Computed properties of KLi6Sc (R-3m)

KLi6Sc was derived from NaLi6Sc (R-3m; itself made from CaZn3 by substitution) by replacing Na by K.

Structure relaxed by PBEsol in the program VASP. Also run on that structure: LAK (VASP). Relaxed separately: the machine-learned potential PET-OMat-S.

Computing times, on virtual CPUs of a shared server
Method | k-points | One run
PBEsol (VASP) | 8×8×8 | 3.5 min on 2 CPUs
LAK (VASP) | 8×8×8 | 19 min on 2 CPUs
PET-OMat-S | n/a | under 1 s on 1 CPU
One run is the wall time to compute the 8-atom cell from scratch, at fixed geometry with those k-points, plus any analysis of its bands, orbitals and charges, which differs between methods.

An atom moved by 1.0 Å as the cell relaxed, so its bonds may not be those that it was built with. The cell's proportions changed by 37% as it relaxed. A machine-learned potential finds that this structure, once disturbed, distorts and gains at least 47 meV per atom. The density of states is a broadened average over interpolated bands, and can be 20% or more from the value at the Fermi level itself.

Method | Formation energy (eV/atom) | Volume per atom (Å³) | Bulk modulus (GPa) | Density of states at E_F (states/eV per atom)
PBEsol | 0.195 | 27.14 | n/a | 0.95
PET-OMat-S | 0.185 | 27.67 | 10 | n/a
LAK | n/a | n/a | n/a | 0.79

It has no band gap in PBEsol, and the states at the Fermi level are mainly Sc d.

At 0 K, PET-OMat-S finds it unstable, with imaginary vibration in a supercell of 32 atoms (down to 54i cm⁻¹). In PBEsol it is unstable against its elements.

The crystal is trigonal (R-3m). Its primitive cell in fractional coordinates:
a, b, c = 4.807, 4.807, 11.198 Å; α, β, γ = 102.4°, 102.4°, 60°
Li 0.2787 0.2787 0.8361
Li 0.6235 0.6235 0.8704
Li 0.3765 0.3765 0.1296
Li 0.7213 0.7213 0.1639
Li 0.0938 0.0938 0.2814
Li 0.9062 0.9062 0.7186
K 0.5 0.5 0.5
Sc 0 0 0